Relaxed structures: VSi2

The amount of Ti in VSi2 was varied, by putting it in place of one V atom in cells of 27 and 18 atoms. In each cell the atoms and the lattice relaxed.

Ti substituting for V in VSi2 (P6422), 11.1% Ti, relaxed in r2SCAN (VASP):
27
Lattice="4.5509 -0.0027 6.3506 -2.2763 3.9427 6.3496 -2.2731 -3.9426 6.3506" pbc="T T T"
V -1.129 -1.973 4.243
Si 1.122 -0.643 4.24
Si -1.117 0.625 4.266
Si -2.261 -2.664 6.323
Si 0.006 -1.28 6.351
V -2.277 -0.017 6.36
V 2.277 0.01 6.365
Si 0 1.286 6.353
Si -1.152 -3.32 8.463
V 1.141 -1.976 8.463
Si 3.452 -0.663 8.472
Si -1.089 -0.63 8.467
Si 1.086 0.626 8.467
V -1.14 1.974 8.471
Si 1.155 -3.303 10.584
V -1.152 -1.966 10.574
Si -3.437 -0.628 10.611
Si 1.115 -0.645 10.581
Si -1.104 0.643 10.583
V 1.149 1.964 10.569
Si -0.016 -1.282 12.668
V -2.272 0.006 12.691
Si 0.006 1.291 12.694
Si 2.27 2.646 12.701
Ti 1.136 -1.976 14.818
Si -1.12 -0.624 14.812
Si 1.101 0.657 14.821

Ti substituting for V in VSi2 (P6422), 11.1% Ti, relaxed in PBE (VASP):
27
Lattice="4.5825 -0.0025 6.39 -2.2923 3.9703 6.3892 -2.2891 -3.9698 6.39" pbc="T T T"
V -1.138 -1.986 4.269
Si 1.13 -0.648 4.265
Si -1.127 0.632 4.29
Si -2.279 -2.68 6.365
Si 0.006 -1.292 6.391
V -2.293 -0.016 6.398
V 2.292 0.009 6.403
Si -0.001 1.296 6.393
Si -1.16 -3.34 8.516
V 1.149 -1.989 8.516
Si 3.473 -0.666 8.525
Si -1.1 -0.636 8.52
Si 1.098 0.633 8.52
V -1.147 1.988 8.523
Si 1.163 -3.324 10.649
V -1.159 -1.98 10.641
Si 1.123 -0.651 10.646
Si -1.114 0.65 10.648
V 1.155 1.979 10.636
Si -3.459 -0.635 10.675
Si -0.015 -1.294 12.749
V -2.288 0.006 12.77
Si 0.005 1.301 12.774
Si 2.286 2.665 12.78
Ti 1.144 -1.989 14.91
Si -1.129 -0.631 14.905
Si 1.111 0.661 14.913

Ti substituting for V in VSi2 (P6422), 16.7% Ti, relaxed in r2SCAN (VASP):
{"group": "C222", "cell": {"a": 4.57, "b": 7.9, "c": 12.705}, "sites": [["Si", "4g", 0, 0.1599, 0], ["Si", "4h", 0, 0.1617, 0.5], ["Si", "8l", 0.243, 0.0832, 0.1694], ["Si", "8l", 0.2443, 0.0816, 0.6659], ["Ti", "2b", 0, 0.5, 0], ["V", "2c", 0, 0.5, 0.5], ["V", "4k", 0.25, 0.25, 0.335], ["V", "4k", 0.25, 0.25, 0.8325]]}

Ti substituting for V in VSi2 (P6422), 16.7% Ti, relaxed in PBE (VASP):
{"group": "C222", "cell": {"a": 4.6, "b": 7.952, "c": 12.787}, "sites": [["Si", "4g", 0, 0.1604, 0], ["Si", "4h", 0, 0.1622, 0.5], ["Si", "8l", 0.2438, 0.0832, 0.1692], ["Si", "8l", 0.2447, 0.0816, 0.6659], ["Ti", "2b", 0, 0.5, 0], ["V", "2c", 0, 0.5, 0.5], ["V", "4k", 0.25, 0.25, 0.3349], ["V", "4k", 0.25, 0.25, 0.8325]]}
